Relaxed structures: BaSrHf2O6

A uniaxial stress strained BaSrHf2O6 along [010]. Positive strain is tensile. Indices refer to the conventional cell of the ordered crystal (Amm2). On the cubic axes of the simpler crystal in which Sr and Ba aren't told apart, [010] is of the type <110>. The atoms and the rest of the lattice relaxed, so that the only stress is the imposed one.

BaSrHf2O6 (P4/mmm), -2% uniaxial strain along [010], relaxed in PBE (VASP):
{"group": "Amm2", "cell": {"a": 8.366, "b": 5.779, "c": 5.939}, "sites": [["Ba", "2b", 0.5, 0, 0.0058], ["Hf", "4c", 0.2463, 0, 0.5058], ["O", "2a", 0, 0, 0.506], ["O", "2b", 0.5, 0, 0.5058], ["O", "8f", 0.2431, 0.25, 0.7559], ["Sr", "2a", 0, 0, 0.0052]]}

BaSrHf2O6 (P4/mmm), -1% uniaxial strain along [010], relaxed in PBE (VASP):
{"group": "Amm2", "cell": {"a": 8.352, "b": 5.838, "c": 5.918}, "sites": [["Ba", "2b", 0.5, 0, 0.0059], ["Hf", "4c", 0.2464, 0, 0.5058], ["O", "2a", 0, 0, 0.5056], ["O", "2b", 0.5, 0, 0.5057], ["O", "8f", 0.2432, 0.25, 0.2557], ["Sr", "2a", 0, 0, 0.0062]]}

BaSrHf2O6 (P4/mmm), +1% uniaxial strain along [010], relaxed in PBE (VASP):
{"group": "Amm2", "cell": {"a": 8.326, "b": 5.956, "c": 5.877}, "sites": [["Ba", "2b", 0.5, 0, 0.0059], ["Hf", "4c", 0.2465, 0, 0.5058], ["O", "2a", 0, 0, 0.5055], ["O", "2b", 0.5, 0, 0.5057], ["O", "8f", 0.2433, 0.25, 0.2557], ["Sr", "2a", 0, 0, 0.0063]]}

BaSrHf2O6 (P4/mmm), +2% uniaxial strain along [010], relaxed in PBE (VASP):
{"group": "Amm2", "cell": {"a": 8.314, "b": 6.015, "c": 5.858}, "sites": [["Ba", "2b", 0.5, 0, 0.0058], ["Hf", "4c", 0.2465, 0, 0.5058], ["O", "2a", 0, 0, 0.5056], ["O", "2b", 0.5, 0, 0.5057], ["O", "8f", 0.2434, 0.25, 0.2557], ["Sr", "2a", 0, 0, 0.0062]]}

BaSrHf2O6 (P4/mmm), +2% uniaxial strain along [010], other dimensions held, relaxed in PBE (VASP):
{"group": "Amm2", "cell": {"a": 8.339, "b": 6.015, "c": 5.896}, "sites": [["Ba", "2b", 0.5, 0, 0.0059], ["Hf", "4c", 0.2465, 0, 0.5059], ["O", "2a", 0, 0, 0.5053], ["O", "2b", 0.5, 0, 0.5057], ["O", "8f", 0.2434, 0.2499, 0.2556], ["Sr", "2a", 0, 0, 0.0065]]}
